SrFe7O12 (Im-3)

SrFe7O12 was derived from SrMn7O12 (R-3) by replacing Mn by Fe.

VASP relaxed the cell in PBEsol, with PBE PAW potentials (O, Fe, Sr_sv), a 520 eV cutoff, Gaussian smearing of 0.1 eV. That geometry also served for AM05 (Quantum ESPRESSO). A copy was also relaxed with the machine-learned potential MACE-MPA-0.

Computing times, on virtual CPUs of a shared Intel Xeon server
Method | k-points | One run
PBEsol (VASP) | 6×6×6 | not given
AM05 (Quantum ESPRESSO) | 6×6×6 | 4.9 min on 12 CPUs
MACE-MPA-0 | n/a | 1 s on 1 CPU
One run is the wall time to compute the 20-atom cell from scratch, at fixed geometry with those k-points, plus any analysis of its bands, orbitals and charges, which differs between methods.

A machine-learned potential finds that this structure, once disturbed, distorts and gains at least 36 meV per atom. PBEsol often misses the gap of magnetic compounds like this one. Bulk SrFe7O12 was computed with parallel spins. At its relaxed geometry under PBEsol, one antiparallel start ends within 15 meV per magnetic atom, so the true order is left open.

data_SrFe7O12
_symmetry_space_group_name_H-M 'Im-3'
_symmetry_Int_Tables_number 204
_cell_length_a 7.139
_cell_length_b 7.139
_cell_length_c 7.139
_cell_angle_alpha 90
_cell_angle_beta 90
_cell_angle_gamma 90
loop_
_atom_site_label
_atom_site_fract_x
_atom_site_fract_y
_atom_site_fract_z
O1 0 0.1819 0.3128
Fe1 0 0 0.5
Fe2 0.25 0.25 0.25
Sr1 0 0 0

At 0 K, MACE-MPA-0 finds it unstable, with imaginary vibration at the zone centre (down to 96i cm⁻¹).

Property | Method and value
Formation energy (eV/atom) | PBEsol gives −1.458
Spin moment per atom (μB) | PBEsol gives 0.70, AM05 gives 0.71
Volume per atom (Å³) | PBEsol gives 9.10, MACE-MPA-0 gives 10.89
Bulk modulus (GPa) | MACE-MPA-0 gives 155

It has no band gap in PBEsol, and the states at the Fermi level are mainly Fe d. The hybrid HSEsol in the program VASP has no result, as it failed a test of convergence.